Computed properties of Li2PbIn (I4/mmm)

This crystal was built from Li2PbSn (Pmm2; itself made from MgPb by substitution) by replacing Sn by In, then rearranging the In and Pb atoms into a pattern of space group I4/mmm.

The geometry is from PBE (VASP, 520 eV cutoff) under symmetry constraints. Values from the machine-learned potential PET-MAD-S 1.6 follow a separate relaxation.

Computing times, on virtual CPUs of a shared server
Method | k-points | One run
PBE (VASP) | 5×5×5 | 4.4 min on 2 CPUs
PET-MAD-S 1.6 | n/a | under 1 s on 1 CPU
One run is the wall time to compute the 16-atom cell from scratch, at fixed geometry with those k-points, plus any analysis of its bands, orbitals and charges, which differs between methods.

The density of states is a broadened average over interpolated bands, and can be 20% or more from the value at the Fermi level itself. The k-mesh alone changes the proportions of a cell here by 7.9%, so axial ratios and single lattice constants are uncertain by about that much.

The crystal is tetragonal (I4/mmm). Its primitive cell in extended XYZ format, in Å:
16
Lattice="0 6.8805 0 -7.0394 3.4403 0 0 3.4403 7.0394" pbc="T T T"
Li -6.159 12.041 6.159
Li -2.64 8.601 2.64
Li -6.159 8.601 6.159
Li -2.64 5.16 2.64
Li -6.159 5.167 2.64
Li -2.64 5.16 6.159
Li -6.159 8.594 2.64
Li -2.64 8.601 6.159
In -4.425 6.881 4.374
In -0.855 3.44 0.905
In -0.855 3.44 4.374
In -4.425 6.881 0.905
Pb -4.371 10.321 4.428
Pb -0.908 6.881 0.852
Pb -4.371 3.44 0.852
Pb -0.908 6.881 4.428

At 0 K, PET-MAD-S 1.6 finds no imaginary vibration in a supercell of 32 atoms. In PBE another ordering, of space group Pmmm, lies 5 meV/atom lower.

Formation energy (eV/atom): PBE gives −0.274, PET-MAD-S 1.6 gives −0.329
Volume per atom (Å³): PBE gives 21.31, PET-MAD-S 1.6 gives 20.77
Bulk modulus (GPa): PET-MAD-S 1.6 gives 35
Density of states within 0.4 eV of E_F (states/eV per atom): PBE gives 0.38

It has no band gap in PBE.